Magnetic moments of LiCu2CrF7 (C2/c)

The starting structure is that of NaCu3F7 (C2/c), with the Cu on one of its sites replaced by Cr, and Na replaced by Li.

Method
VASP relaxed the atoms and the lattice in PBE+U, with PBE PAW potentials (Li_sv, F, Cr_pv, Cu), a 520 eV cutoff, Gaussian smearing of 0.05 eV, U = 3.7 eV on Cr d and 4×4×4 k-points along the computed cell's own vectors. r2SCAN was run once at that geometry, with no U, from the same starting spins. Its potential for Cr has the 3p shell in the core. The spins are collinear and spin–orbit coupling is left out, so no moment has an orbital part. An atom's moment is the part within a sphere round it, so the atoms' moments needn't add up to the cell's. In a test, such moments on V to Ni lay typically 0.2 to 0.4 μB from measured ordered moments. In a test, a search of spin orders like the one below ended with antiparallel spins for three in four known antiferromagnets, and with parallel ones for seven in eight ferromagnets.

Computing times, on virtual CPUs of a shared Intel Xeon server
Method | k-points | Work | Runs | Total CPU time
PBE+U (VASP) | 4×4×4 | 1 cell of 22 atoms, relaxed | 5 | 8.7 h
r2SCAN (VASP) | 4×4×4 | 1 cell of 22 atoms, fixed geometry | 1 | 8.3 h
A total includes any relaxation, mostly from another method's geometry, and further runs for band edges, spin states, other properties or references, whose cells and meshes can differ.

A machine-learned potential finds that the relaxed structure, once disturbed, distorts and gains about 28 meV per atom or more. In a metal, r2SCAN tends to overstate moments. The PBE+U formation energy is against the pure elements, each relaxed by the same method but with no U on Cr. It includes the fitted corrections of Wang et al. (2021) that the Materials Project uses: −0.462 eV for each F and −1.999 eV for each Cr. In a test on known compounds, such values lay typically 0.05 eV per atom from measured enthalpies, and over 0.18 in one case of ten. It doesn't show whether the crystal is stable against other compounds.

Structure
The crystal is monoclinic, C2/c (No. 15), with a = 12.221 Å, b = 7.273 Å, c = 7.283 Å, β = 122.1°. These and the sites are of the conventional cell, and the computed one has 22 atoms.

Element | Site | Position | Spin moment in PBE+U (μB) | Spin moment in r2SCAN (μB)
Li | 4b | 0, 1/2, 0 | 0.00 | 0.00
F | 4e | 0, 0.1012, 3/4 | 0.06 | 0.06
F | 8f | 0.3250, 0.0022, 0.0899 | 0.01 | 0.01
F | 8f | 0.1675, 0.2098, 0.1898 | 0.01 | 0.02
F | 8f | 0.0920, 0.2324, 0.5044 | 0.02 | 0.03
Cr | 4d | 1/4, 3/4, 0 | 2.96 | 2.89
Cu | 4a | 0, 0, 0 | 0.50 | 0.54
Cu | 4c | 1/4, 1/4, 0 | 0.30 | 0.30

Results
Property | Method and value
Net spin moment of the 22-atom cell | PBE+U gives 8.00 μB, r2SCAN gives 8.00 μB
Formation energy | PBE+U gives −2.358 eV/atom
Volume | PBE+U gives 12.47 Å³ per atom

In PBE+U the state given has parallel spins, and no gap or one of under 0.1 eV. Its spins started with sizes of 4 μB on Cr and 1 μB on Cu. The crystal was first relaxed from a start with parallel spins, and two other patterns of signs were then tried at that geometry. The first state is the one given. The nearest other had antiparallel spins that don't cancel, with a net moment of 4.72 μB for this cell, and lay 16 meV per atom of Cr or Cu above it. An order that wasn't tried may lie lower. The relaxation kept the symmetry of the atoms and their starting spins. Any distortions of under 0.02 Å were then averaged out.